Relaxed structures: GeBi2Sb2Te7

One point defect at a time was put into GeBi2Sb2Te7: Sb-on-Te antisite (site 5 of 7); Te-on-Bi antisite (site 2 of 2). The perfect cell has 36 atoms. Its lattice was held, and the atoms relaxed.

GeBi2Sb2Te7 (P3m1), relaxed in rVV10:
{"group": "P3m1", "cell": {"a": 4.418, "c": 24.093}, "sites": [["Bi", "1b", "1/3", "2/3", 0.0826], ["Bi", "1b", "1/3", "2/3", 0.3442], ["Ge", "1a", 0, 0, 0.5036], ["Sb", "1c", "2/3", "1/3", 0.6585], ["Sb", "1c", "2/3", "1/3", 0.912], ["Te", "1a", 0, 0, 0.2702], ["Te", "1a", 0, 0, 0.7293], ["Te", "1a", 0, 0, 0.9951], ["Te", "1b", "1/3", "2/3", 0.5741], ["Te", "1b", "1/3", "2/3", 0.8409], ["Te", "1c", "2/3", "1/3", 0.1568], ["Te", "1c", "2/3", "1/3", 0.4326]]}

A neutral Sb-on-Te antisite (site 5 of 7) in GeBi2Sb2Te7 (P3m1), 36-atom cell, relaxed in rVV10:
{"group": "P31m", "cell": {"a": 7.652, "c": 24.093}, "sites": [["Bi", "3c", 0, 0.328, 0.6551], ["Bi", "3c", 0, 0.3329, 0.9169], ["Ge", "3c", 0, 0.6801, 0.4995], ["Sb", "1a", 0, 0, 0.088], ["Sb", "1a", 0, 0, 0.3461], ["Sb", "1a", 0, 0, 0.5659], ["Sb", "2b", "1/3", "2/3", 0.0884], ["Sb", "2b", "1/3", "2/3", 0.3404], ["Te", "1a", 0, 0, 0.842], ["Te", "2b", "1/3", "2/3", 0.5663], ["Te", "2b", "1/3", "2/3", 0.8423], ["Te", "3c", 0, 0.329, 0.4256], ["Te", "3c", 0, 0.3333, 0.1594], ["Te", "3c", 0, 0.6645, 0.2707], ["Te", "3c", 0, 0.6665, 0.0044], ["Te", "3c", 0, 0.6671, 0.7295]]}

A neutral Te-on-Bi antisite (site 2 of 2) in GeBi2Sb2Te7 (P3m1), 36-atom cell, relaxed in rVV10:
{"group": "P31m", "cell": {"a": 7.652, "c": 24.093}, "sites": [["Bi", "1a", 0, 0, 0.9151], ["Bi", "2b", "1/3", "2/3", 0.6552], ["Bi", "2b", "1/3", "2/3", 0.9161], ["Ge", "3c", 0, 0.3364, 0.4977], ["Sb", "3c", 0, 0.6666, 0.0869], ["Sb", "3c", 0, 0.6683, 0.3431], ["Te", "1a", 0, 0, 0.1573], ["Te", "1a", 0, 0, 0.4274], ["Te", "1a", 0, 0, 0.6549], ["Te", "2b", "1/3", "2/3", 0.1577], ["Te", "2b", "1/3", "2/3", 0.4284], ["Te", "3c", 0, 0.3293, 0.7294], ["Te", "3c", 0, 0.3319, 0.2726], ["Te", "3c", 0, 0.3321, 0.0033], ["Te", "3c", 0, 0.6629, 0.8412], ["Te", "3c", 0, 0.667, 0.5694]]}
